Relaxed structures: CoWP

Shear strain was applied to CoWP between [001] and [100]. The strain is the decrease of the right angle between them, in hundredths of a radian. Indices refer to the conventional cell of the ordered crystal (Pnma). Only the atoms relaxed in the strained cells.

CoWP (Pnma), +1.8% shear strain between [001] and [100], relaxed in PBEsol (VASP):
{"group": "P2_1/m", "cell": {"a": 5.738, "b": 3.711, "c": 6.684, "beta": 91.03}, "sites": [["Co", "2e", 0.1413, 0.25, 0.0697], ["Co", "2e", 0.3573, 0.75, 0.5688], ["P", "2e", 0.2311, 0.75, 0.8786], ["P", "2e", 0.2687, 0.25, 0.3803], ["W", "2e", 0.0326, 0.25, 0.6695], ["W", "2e", 0.4701, 0.75, 0.1697]]}

CoWP (Pnma), +3.6% shear strain between [001] and [100], relaxed in PBEsol (VASP):
{"group": "P2_1/m", "cell": {"a": 5.738, "b": 3.711, "c": 6.685, "beta": 92.06}, "sites": [["Co", "2e", 0.1406, 0.25, 0.0701], ["Co", "2e", 0.3566, 0.75, 0.5683], ["P", "2e", 0.231, 0.75, 0.8777], ["P", "2e", 0.2688, 0.25, 0.3812], ["W", "2e", 0.0339, 0.25, 0.6694], ["W", "2e", 0.4714, 0.75, 0.1698]]}

CoWP (Pnma), +5.4% shear strain between [001] and [100], relaxed in PBEsol (VASP):
{"group": "P2_1/m", "cell": {"a": 5.74, "b": 3.711, "c": 6.687, "beta": 93.09}, "sites": [["Co", "2e", 0.14, 0.25, 0.0705], ["Co", "2e", 0.3558, 0.75, 0.5679], ["P", "2e", 0.2307, 0.75, 0.8768], ["P", "2e", 0.2689, 0.25, 0.3821], ["W", "2e", 0.0351, 0.25, 0.6694], ["W", "2e", 0.4727, 0.75, 0.17]]}
